Relaxed structures: MnPt3O6

In MnPt3O6, every Mn atom was replaced by Tc or Re. Each began in the structure of MnPt3O6, and the atoms and the lattice relaxed within its symmetry.

MnPt3O6 (Cmmm), spin-polarized, not the ground state, relaxed in r2SCAN (our DFT code):
{"group": "Cmmm", "cell": {"a": 7.142, "b": 10.023, "c": 3.187}, "sites": [["Mn", "2a", 0, 0, 0], ["O", "4j", 0, 0.1521, 0.5], ["O", "8p", 0.2109, 0.3722, 0], ["Pt", "2b", 0, 0.5, 0], ["Pt", "4f", 0.25, 0.25, 0.5]]}

MnPt3O6 (Cmmm), spin-polarized, not the ground state, relaxed in PBEsol (our DFT code):
{"group": "Cmmm", "cell": {"a": 7.08, "b": 9.952, "c": 3.198}, "sites": [["Mn", "2a", 0, 0, 0], ["O", "4j", 0, 0.1485, 0.5], ["O", "8p", 0.2127, 0.3727, 0], ["Pt", "2b", 0, 0.5, 0], ["Pt", "4f", 0.25, 0.25, 0.5]]}

MnPt3O6 (Cmmm), spin-polarized, not the ground state, relaxed in SOGGA (VASP):
{"group": "Cmmm", "cell": {"a": 7.066, "b": 9.938, "c": 3.191}, "sites": [["Mn", "2a", 0, 0, 0], ["O", "4j", 0, 0.1487, 0.5], ["O", "8p", 0.2133, 0.373, 0], ["Pt", "2b", 0, 0.5, 0], ["Pt", "4f", 0.25, 0.25, 0.5]]}

MnPt3O6 (Cmmm), spin-polarized, not the ground state, relaxed in r2SCAN+rVV10 (our DFT code):
{"group": "Cmmm", "cell": {"a": 7.121, "b": 9.999, "c": 3.176}, "sites": [["Mn", "2a", 0, 0, 0], ["O", "4j", 0, 0.1519, 0.5], ["O", "8p", 0.2116, 0.3725, 0], ["Pt", "2b", 0, 0.5, 0], ["Pt", "4f", 0.25, 0.25, 0.5]]}

MnPt3O6 (Cmmm), spin-polarized, not the ground state, relaxed in HSE06 (our DFT code):
{"group": "Cmmm", "cell": {"a": 7.13, "b": 10.011, "c": 3.16}, "sites": [["Mn", "2a", 0, 0, 0], ["O", "4j", 0, 0.1556, 0.5], ["O", "8p", 0.2089, 0.3705, 0], ["Pt", "2b", 0, 0.5, 0], ["Pt", "4f", 0.25, 0.25, 0.5]]}

TcPt3O6 (Cmmm), unstable to distortion according to a learned potential, relaxed in PBEsol (our DFT code):
{"group": "Cmmm", "cell": {"a": 6.729, "b": 9.817, "c": 3.381}, "sites": [["O", "4j", 0, 0.132, 0.5], ["O", "8p", 0.2307, 0.3749, 0], ["Pt", "2b", 0, 0.5, 0], ["Pt", "4f", 0.25, 0.25, 0.5], ["Tc", "2a", 0, 0, 0]]}

TcPt3O6 (Cmmm), unstable to distortion according to a learned potential, relaxed in SOGGA (VASP):
{"group": "Cmmm", "cell": {"a": 6.721, "b": 9.805, "c": 3.362}, "sites": [["O", "4j", 0, 0.1312, 0.5], ["O", "8p", 0.2313, 0.3752, 0], ["Pt", "2b", 0, 0.5, 0], ["Pt", "4f", 0.25, 0.25, 0.5], ["Tc", "2a", 0, 0, 0]]}

TcPt3O6 (Cmmm), unstable to distortion according to a learned potential, relaxed in r2SCAN+rVV10 (our DFT code):
{"group": "Cmmm", "cell": {"a": 6.725, "b": 9.771, "c": 3.416}, "sites": [["O", "4j", 0, 0.1341, 0.5], ["O", "8p", 0.2293, 0.3735, 0], ["Pt", "2b", 0, 0.5, 0], ["Pt", "4f", 0.25, 0.25, 0.5], ["Tc", "2a", 0, 0, 0]]}

TcPt3O6 (Cmmm), unstable to distortion according to a learned potential, relaxed in HSE06 (our DFT code):
{"group": "Cmmm", "cell": {"a": 6.731, "b": 9.708, "c": 3.409}, "sites": [["O", "4j", 0, 0.1371, 0.5], ["O", "8p", 0.2278, 0.3724, 0], ["Pt", "2b", 0, 0.5, 0], ["Pt", "4f", 0.25, 0.25, 0.5], ["Tc", "2a", 0, 0, 0]]}

RePt3O6 (Cmmm), unstable to distortion according to a learned potential, relaxed in PBEsol (our DFT code):
{"group": "Cmmm", "cell": {"a": 6.738, "b": 9.942, "c": 3.357}, "sites": [["O", "4j", 0, 0.1272, 0.5], ["O", "8p", 0.2326, 0.3765, 0], ["Pt", "2b", 0, 0.5, 0], ["Pt", "4f", 0.25, 0.25, 0.5], ["Re", "2a", 0, 0, 0]]}

RePt3O6 (Cmmm), unstable to distortion according to a learned potential, relaxed in SOGGA (VASP):
{"group": "Cmmm", "cell": {"a": 6.727, "b": 9.903, "c": 3.358}, "sites": [["O", "4j", 0, 0.129, 0.5], ["O", "8p", 0.2326, 0.3762, 0], ["Pt", "2b", 0, 0.5, 0], ["Pt", "4f", 0.25, 0.25, 0.5], ["Re", "2a", 0, 0, 0]]}

RePt3O6 (Cmmm), unstable to distortion according to a learned potential, relaxed in r2SCAN+rVV10 (our DFT code):
{"group": "Cmmm", "cell": {"a": 6.698, "b": 9.807, "c": 3.433}, "sites": [["O", "4j", 0, 0.1316, 0.5], ["O", "8p", 0.2319, 0.3745, 0], ["Pt", "2b", 0, 0.5, 0], ["Pt", "4f", 0.25, 0.25, 0.5], ["Re", "2a", 0, 0, 0]]}

RePt3O6 (Cmmm), unstable to distortion according to a learned potential, relaxed in HSE06 (our DFT code):
{"group": "Cmmm", "cell": {"a": 6.701, "b": 9.726, "c": 3.43}, "sites": [["O", "4j", 0, 0.1356, 0.5], ["O", "8p", 0.2302, 0.3732, 0], ["Pt", "2b", 0, 0.5, 0], ["Pt", "4f", 0.25, 0.25, 0.5], ["Re", "2a", 0, 0, 0]]}

RePt3O6 (Cmmm), held on the lattice of MnPt3O6, relaxed in r2SCAN (our DFT code) (doubtful):
{"group": "Cmmm", "cell": {"a": 7.142, "b": 10.023, "c": 3.187}, "sites": [["O", "4j", 0, 0.125, 0.5], ["O", "8p", 0.2282, 0.379, 0], ["Pt", "2b", 0, 0.5, 0], ["Pt", "4f", 0.25, 0.25, 0.5], ["Re", "2a", 0, 0, 0]]}

RePt3O6 (Cmmm), held on the lattice of MnPt3O6, relaxed in PBEsol (our DFT code):
{"group": "Cmmm", "cell": {"a": 7.08, "b": 9.952, "c": 3.198}, "sites": [["O", "4j", 0, 0.1258, 0.5], ["O", "8p", 0.2303, 0.3795, 0], ["Pt", "2b", 0, 0.5, 0], ["Pt", "4f", 0.25, 0.25, 0.5], ["Re", "2a", 0, 0, 0]]}

RePt3O6 (Cmmm), held on the lattice of MnPt3O6, relaxed in SOGGA (VASP):
{"group": "Cmmm", "cell": {"a": 7.066, "b": 9.938, "c": 3.191}, "sites": [["O", "4j", 0, 0.1311, 0.5], ["O", "8p", 0.2309, 0.3799, 0], ["Pt", "2b", 0, 0.5, 0], ["Pt", "4f", 0.25, 0.25, 0.5], ["Re", "2a", 0, 0, 0]]}

RePt3O6 (Cmmm), held on the lattice of MnPt3O6, relaxed in r2SCAN+rVV10 (our DFT code):
{"group": "Cmmm", "cell": {"a": 7.12, "b": 9.998, "c": 3.176}, "sites": [["O", "4j", 0, 0.1276, 0.5], ["O", "8p", 0.2288, 0.3794, 0], ["Pt", "2b", 0, 0.5, 0], ["Pt", "4f", 0.25, 0.25, 0.5], ["Re", "2a", 0, 0, 0]]}

RePt3O6 (Cmmm), held on the lattice of MnPt3O6, relaxed in HSE06 (our DFT code):
{"group": "Cmmm", "cell": {"a": 7.13, "b": 10.011, "c": 3.159}, "sites": [["O", "4j", 0, 0.1276, 0.5], ["O", "8p", 0.2258, 0.3779, 0], ["Pt", "2b", 0, 0.5, 0], ["Pt", "4f", 0.25, 0.25, 0.5], ["Re", "2a", 0, 0, 0]]}
